Monoclinic Ag6STeBr2 from first principles

Ag6STeBr2 was built from Ag6STeI2 (C2; itself made from Ag3SI by substitution) by replacing I by Br.

Method
We optimised the atoms and lattice with plane-wave PBE in VASP, keeping the symmetry. We then ran the hybrid HSE06@PBE (GPAW) on the result. For comparison we relaxed it with the machine-learned potential PET-MAD-S 1.6.

Computing times, on virtual CPUs of a shared server
Method | k-points | One run
PBE (VASP) | 5×5×3 | not given
r2SCAN (VASP) | 5×5×3 | not given
HSE06@PBE (GPAW) | 3×3×2 | 2.4 min on 4 CPUs
PET-MAD-S 1.6 | n/a | 1.2 s on 1 CPU
One run is the wall time to compute the 10-atom cell from scratch, at fixed geometry with those k-points, plus any analysis of its bands, orbitals and charges, which differs between methods.

A machine-learned potential finds that this structure, once disturbed, distorts and gains at least 6 meV per atom. Spin-orbit coupling is left out of the properties listed below, though the crystal holds Te. The formation energy's elemental references include the Br2 molecule and the S8 molecule.

Structure
The crystal is monoclinic (C2). Its primitive cell in fractional coordinates:
a, b, c = 5.033, 5.033, 10.046 Å; α, β, γ = 90.57°, 90.57°, 90.85°
S 0.0268 0.9732 0.5
Ag 0.103 0.4713 0.516
Ag 0.8963 0.1273 0.2699
Ag 0.4786 0.8751 0.0878
Ag 0.1249 0.5214 0.9122
Ag 0.8727 0.1037 0.7301
Ag 0.5287 0.897 0.484
Te 0.9798 0.0202 0
Br 0.4737 0.4844 0.2751
Br 0.5156 0.5263 0.7249

Stability
At 0 K, PET-MAD-S 1.6 finds a vibration that is very soft or unstable.

Properties
Property | Method and value
Band gap (eV) | PBE gives 0.42, HSE06@PBE gives 1.29
Formation energy (eV/atom) | PBE gives −0.178, PET-MAD-S 1.6 gives −0.266
Volume per atom (Å³) | PBE gives 25.45, PET-MAD-S 1.6 gives 24.54
Harmonic-mean electron mass (m_e) | PBE gives 0.105

In PBE the gap is direct; the valence edge is mainly Ag d and Te p.